Relaxed structures: W3MoGe2Si6

One point defect at a time was put into W3MoGe2Si6: Si vacancy (next to 2 Ge, 3 Si and 5 W); Si vacancy (next to 4 Ge, 1 Mo, 1 Si and 4 W); Si vacancy (next to 1 Mo, 5 Si and 4 W). The perfect cell has 24 atoms. Its lattice was held, and the atoms relaxed.

W3MoGe2Si6 (Pm), relaxed in r2SCAN (VASP):
{"group": "Pm", "cell": {"a": 4.564, "b": 4.584, "c": 7.933, "beta": 90.23}, "sites": [["Ge", "1a", 0.0034, 0, 0.6665], ["Ge", "1b", 0.2499, 0.5, 0.4153], ["Mo", "1b", 0.7488, 0.5, 0.247], ["Si", "1a", 0.4971, 0, 0.8374], ["Si", "1a", 0.5022, 0, 0.1687], ["Si", "1a", 0.9929, 0, 0.3267], ["Si", "1b", 0.249, 0.5, 0.0792], ["Si", "1b", 0.7414, 0.5, 0.5846], ["Si", "1b", 0.7545, 0.5, 0.9195], ["W", "1a", 0.0005, 0, 0.0028], ["W", "1a", 0.5044, 0, 0.4981], ["W", "1b", 0.256, 0.5, 0.7542]]}

W3MoGe2Si6 (Pm), relaxed in PBEsol (GPAW):
{"group": "Pm", "cell": {"a": 4.567, "b": 4.57, "c": 7.917, "beta": 90.02}, "sites": [["Ge", "1a", 0.997, 0, 0.6663], ["Ge", "1b", 0.7508, 0.5, 0.415], ["Mo", "1b", 0.2513, 0.5, 0.2473], ["Si", "1a", 0.0067, 0, 0.3271], ["Si", "1a", 0.4982, 0, 0.1686], ["Si", "1a", 0.5022, 0, 0.8373], ["Si", "1b", 0.2459, 0.5, 0.9194], ["Si", "1b", 0.2579, 0.5, 0.5845], ["Si", "1b", 0.7504, 0.5, 0.0798], ["W", "1a", 0.4958, 0, 0.4982], ["W", "1a", 0.9995, 0, 0.0027], ["W", "1b", 0.7442, 0.5, 0.754]]}

A neutral Si vacancy (next to 2 Ge, 3 Si and 5 W) in W3MoGe2Si6 (Pm), 24-atom cell, relaxed in r2SCAN (VASP):
23
Lattice="-4.5636 4.5837 -0.009 -4.5636 -4.5837 -0.009 -4.6115 0 7.9236" pbc="T T T"
Si -3.419 -2.365 0.636
Si -3.419 2.365 0.636
Si -2.315 0 1.309
W -5.71 -2.351 1.955
W -5.71 2.351 1.955
Ge -9.073 0 2.574
Ge -4.719 0 2.558
Si -7.95 -2.267 3.231
Si -7.95 2.267 3.231
W -6.89 0 4.041
W -2.334 0 3.961
Ge -5.725 -2.301 4.632
Ge -5.725 2.301 4.632
Si -9.151 0 5.313
Si -4.56 0 5.299
Mo -8.016 -2.292 5.95
Mo -8.016 2.292 5.95
Si -6.879 0 6.602
Si -11.493 0 6.687
Si -10.326 -2.236 7.321
Si -10.326 2.236 7.321
W -9.123 0 7.864
W -4.679 0 7.874

A neutral Si vacancy (next to 2 Ge, 3 Si and 5 W) in W3MoGe2Si6 (Pm), 24-atom cell, relaxed in PBEsol (GPAW):
23
Lattice="-4.5666 4.5701 -0.0189 -4.5666 -4.5701 -0.0189 -4.5971 0 7.8984" pbc="T T T"
Si -3.412 -2.374 0.634
Si -3.412 2.374 0.634
Si -2.319 0 1.304
W -5.712 -2.341 1.941
W -5.712 2.341 1.941
Ge -9.056 0 2.533
Ge -4.72 0 2.54
Si -7.955 -2.268 3.215
Si -7.955 2.268 3.215
W -2.326 0 3.948
W -6.887 0 4.013
Ge -5.717 -2.293 4.612
Ge -5.717 2.293 4.612
Si -9.151 0 5.277
Si -4.55 0 5.272
Mo -8.009 -2.284 5.918
Mo -8.009 2.284 5.918
Si -6.873 0 6.574
Si -11.484 0 6.667
Si -10.314 -2.234 7.279
Si -10.314 2.234 7.279
W -9.115 0 7.83
W -4.665 0 7.846

A neutral Si vacancy (next to 4 Ge, 1 Mo, 1 Si and 4 W) in W3MoGe2Si6 (Pm), 24-atom cell, relaxed in r2SCAN (VASP):
23
Lattice="-4.5636 4.5837 -0.009 -4.5636 -4.5837 -0.009 -4.6115 0 7.9236" pbc="T T T"
Si -3.476 -2.292 0.724
Si -3.441 2.292 0.659
Si -2.286 -0.055 1.333
Si -6.85 0.055 1.324
W -5.807 -2.292 1.901
W -5.683 2.292 1.909
Ge -4.544 -0.12 2.649
Ge -9.107 0.12 2.64
Si -8.017 -2.292 3.294
W -6.86 -4.522 3.982
W -6.86 -0.062 3.982
Ge -5.866 2.292 4.533
Ge -5.646 -2.292 4.567
Si -9.115 0.018 5.283
Si -4.552 -0.018 5.292
Mo -8.031 -2.292 5.945
Mo -8.025 2.292 6.033
Si -11.454 0.004 6.58
Si -6.89 -0.004 6.589
Si -10.307 -2.292 7.248
Si -10.332 2.292 7.273
W -9.179 0.001 7.885
W -4.616 -0.001 7.894

A neutral Si vacancy (next to 4 Ge, 1 Mo, 1 Si and 4 W) in W3MoGe2Si6 (Pm), 24-atom cell, relaxed in PBEsol (GPAW):
23
Lattice="-4.5666 4.5701 -0.0189 -4.5666 -4.5701 -0.0189 -4.5971 0 7.8984" pbc="T T T"
Si -3.444 2.285 0.65
Si -3.474 -2.285 0.731
Si -6.849 0.05 1.304
Si -2.282 -0.05 1.323
W -5.806 -2.285 1.884
W -5.685 2.285 1.896
Ge -4.535 -0.131 2.639
Ge -9.101 0.131 2.62
Si -8.021 -2.285 3.274
W -6.856 -4.51 3.959
W -6.856 -0.06 3.959
Ge -5.624 -2.285 4.534
Ge -5.865 2.285 4.511
Si -9.115 0.01 5.254
Si -4.548 -0.01 5.273
Mo -8.023 -2.285 5.916
Mo -8.019 2.285 5.999
Si -11.446 0.003 6.542
Si -6.88 -0.003 6.561
Si -10.298 -2.285 7.204
Si -10.327 2.285 7.229
W -9.168 0.002 7.852
W -4.602 -0.002 7.871

A neutral Si vacancy (next to 1 Mo, 5 Si and 4 W) in W3MoGe2Si6 (Pm), 24-atom cell, relaxed in r2SCAN (VASP):
23
Lattice="-4.5636 4.5837 -0.009 -4.5636 -4.5837 -0.009 -4.6115 0 7.9236" pbc="T T T"
Si -3.413 2.292 0.621
Si -2.304 -0.099 1.272
Si -6.868 0.099 1.263
W -5.802 -2.292 1.984
W -5.672 2.292 1.984
Ge -4.579 -0.052 2.594
Ge -9.142 0.052 2.585
Si -7.935 2.292 3.146
Si -7.992 -2.292 3.27
W -6.885 -4.579 3.98
W -6.885 -0.004 3.98
Ge -5.702 -2.292 4.634
Ge -5.744 2.292 4.653
Si -9.132 0.003 5.312
Si -4.568 -0.003 5.321
Mo -8.013 -2.292 5.893
Mo -8.008 2.292 5.966
Si -11.478 0.036 6.616
Si -6.914 -0.036 6.625
Si -10.205 -2.292 7.353
Si -10.396 2.292 7.351
W -9.197 0.051 7.878
W -9.197 4.533 7.878

A neutral Si vacancy (next to 1 Mo, 5 Si and 4 W) in W3MoGe2Si6 (Pm), 24-atom cell, relaxed in PBEsol (GPAW):
23
Lattice="-4.5666 4.5701 -0.0189 -4.5666 -4.5701 -0.0189 -4.5971 0 7.8984" pbc="T T T"
Si -3.408 2.285 0.613
Si -6.877 0.109 1.243
Si -2.31 -0.109 1.262
W -5.796 -2.285 1.968
W -5.67 2.285 1.969
Ge -9.146 0.046 2.566
Ge -4.579 -0.046 2.585
Si -7.938 2.285 3.108
Si -7.989 -2.285 3.249
W -6.88 -4.566 3.955
W -6.88 -0.004 3.955
Ge -5.692 -2.285 4.616
Ge -5.737 2.285 4.636
Si -9.127 0.003 5.281
Si -4.56 -0.003 5.299
Mo -8.004 -2.285 5.866
Mo -8 2.285 5.935
Si -11.466 0.028 6.574
Si -6.899 -0.028 6.593
Si -10.188 -2.285 7.317
Si -10.401 2.285 7.318
W -9.184 0.049 7.845
W -9.184 4.521 7.845
